PbAl2ZrO6 (I-42m)

This crystal was derived from SrAl2ZrO6 (I-42m; itself made from LaAlO3 by substitution) by replacing Sr by Pb.

PBE: plane-wave DFT (VASP), gave the structure
mBJ: DFT with a model potential (VASP), at the PBE geometry
MACE-MPA-0+D3(BJ): machine-learned potential, relaxed for itself

Computing times, on virtual CPUs of a shared server
Method | k-points | One run
PBE (VASP) | 7×7×7 | 2 min on 1 CPU
mBJ (VASP) | 7×7×7 | 6 min on 1 CPU
MACE-MPA-0+D3(BJ) | n/a | under 1 s on 1 CPU
One run is the wall time to compute the 10-atom cell from scratch, at fixed geometry with those k-points, plus any analysis of its bands, orbitals and charges, which differs between methods.

A machine-learned potential finds that this structure, once disturbed, distorts and gains at least 54 meV per atom. Spin-orbit coupling is left out of the properties listed below, though the crystal holds Pb.

The crystal is tetragonal (I-42m). Its primitive cell in POSCAR format:
PbAl2ZrO6
1.0
-2.6434 2.6434 3.8087
2.6434 -2.6434 3.8087
2.6434 2.6434 -3.8087
O Al Pb Zr
6 2 1 1
Direct
0.6017 0.6017 0.6345
0.9672 0.9672 0.3655
0.0328 0.3983 0
0.3983 0.0328 0
0.5 0 0.5
0 0.5 0.5
0.75 0.25 0.5
0.25 0.75 0.5
0.5 0.5 0
0 0 0

Zr has 4 O at 2.14 Å.

At 0 K, MACE-MPA-0+D3(BJ) finds it unstable, with imaginary vibration at the zone centre (down to 231i cm⁻¹).

Property | Method and value
Band gap (eV) | PBE gives 2.08, mBJ gives 2.64
Formation energy (eV/atom) | PBE gives −2.556, MACE-MPA-0+D3(BJ) gives −2.783
Volume per atom (Å³) | PBE gives 10.65, MACE-MPA-0+D3(BJ) gives 10.56
Harmonic-mean electron mass (m_e) | PBE gives 0.987, mBJ gives 1.152
Harmonic-mean hole mass (m_e) | PBE gives 0.80

In PBE the gap is indirect; the valence edge is mainly O p and Pb s; the conduction edge is mainly Zr d.